Relaxed structures: Nb2Se3

Biaxial strain was applied to Nb2Se3 in the (001) plane. Positive strain is tensile. The atoms and the rest of the lattice relaxed, so that the only stress is the imposed one.

Nb2Se3 (P21/m), -0.5% biaxial strain in the (001) plane, relaxed in r2SCAN (VASP):
{"group": "P2_1/m", "cell": {"a": 6.567, "b": 3.452, "c": 9.299, "beta": 103.88}, "sites": [["Nb", "2e", 0.114, 0.75, 0.634], ["Nb", "2e", 0.3207, 0.75, 0.0026], ["Se", "2e", 0.0316, 0.25, 0.8419], ["Se", "2e", 0.2715, 0.25, 0.4879], ["Se", "2e", 0.4759, 0.25, 0.2022]]}

Nb2Se3 (P21/m), -0.5% biaxial strain in the (001) plane, relaxed in PBE (VASP):
{"group": "P2_1/m", "cell": {"a": 6.607, "b": 3.42, "c": 9.309, "beta": 103.85}, "sites": [["Nb", "2e", 0.1133, 0.75, 0.6355], ["Nb", "2e", 0.3168, 0.75, 0.0016], ["Se", "2e", 0.0262, 0.25, 0.8424], ["Se", "2e", 0.272, 0.25, 0.486], ["Se", "2e", 0.4791, 0.25, 0.2031]]}

Nb2Se3 (P21/m), -1% biaxial strain in the (001) plane, relaxed in r2SCAN (VASP):
{"group": "P2_1/m", "cell": {"a": 6.534, "b": 3.435, "c": 9.327, "beta": 103.7}, "sites": [["Nb", "2e", 0.1133, 0.75, 0.6339], ["Nb", "2e", 0.3198, 0.75, 0.0026], ["Se", "2e", 0.03, 0.25, 0.8417], ["Se", "2e", 0.273, 0.25, 0.4881], ["Se", "2e", 0.4763, 0.25, 0.2021]]}

Nb2Se3 (P21/m), -1% biaxial strain in the (001) plane, relaxed in PBE (VASP):
{"group": "P2_1/m", "cell": {"a": 6.574, "b": 3.403, "c": 9.338, "beta": 103.68}, "sites": [["Nb", "2e", 0.1129, 0.75, 0.6355], ["Nb", "2e", 0.3161, 0.75, 0.0017], ["Se", "2e", 0.0249, 0.25, 0.8421], ["Se", "2e", 0.2734, 0.25, 0.4862], ["Se", "2e", 0.4793, 0.25, 0.2029]]}

Nb2Se3 (P21/m), -1.5% biaxial strain in the (001) plane, relaxed in r2SCAN (VASP):
{"group": "P2_1/m", "cell": {"a": 6.501, "b": 3.417, "c": 9.357, "beta": 103.52}, "sites": [["Nb", "2e", 0.1127, 0.75, 0.6339], ["Nb", "2e", 0.319, 0.75, 0.0026], ["Se", "2e", 0.0285, 0.25, 0.8413], ["Se", "2e", 0.2745, 0.25, 0.4884], ["Se", "2e", 0.4767, 0.25, 0.202]]}

Nb2Se3 (P21/m), -1.5% biaxial strain in the (001) plane, relaxed in PBE (VASP):
{"group": "P2_1/m", "cell": {"a": 6.541, "b": 3.386, "c": 9.37, "beta": 103.51}, "sites": [["Nb", "2e", 0.1126, 0.75, 0.6356], ["Nb", "2e", 0.3154, 0.75, 0.0019], ["Se", "2e", 0.0237, 0.25, 0.8417], ["Se", "2e", 0.2747, 0.25, 0.4863], ["Se", "2e", 0.4797, 0.25, 0.2028]]}

Nb2Se3 (P21/m), -1.5% biaxial strain in the (001) plane, other dimensions held, relaxed in r2SCAN (VASP):
{"group": "P2_1/m", "cell": {"a": 6.501, "b": 3.417, "c": 9.267, "beta": 103.87}, "sites": [["Nb", "2e", 0.1132, 0.75, 0.634], ["Nb", "2e", 0.3186, 0.75, 0.0023], ["Se", "2e", 0.0272, 0.25, 0.8413], ["Se", "2e", 0.2751, 0.25, 0.488], ["Se", "2e", 0.4759, 0.25, 0.2031]]}

Nb2Se3 (P21/m), -1.5% biaxial strain in the (001) plane, other dimensions held, relaxed in PBE (VASP):
{"group": "P2_1/m", "cell": {"a": 6.541, "b": 3.386, "c": 9.272, "beta": 103.81}, "sites": [["Nb", "2e", 0.1129, 0.75, 0.6355], ["Nb", "2e", 0.3149, 0.75, 0.0015], ["Se", "2e", 0.0222, 0.25, 0.8417], ["Se", "2e", 0.2754, 0.25, 0.4859], ["Se", "2e", 0.4791, 0.25, 0.204]]}
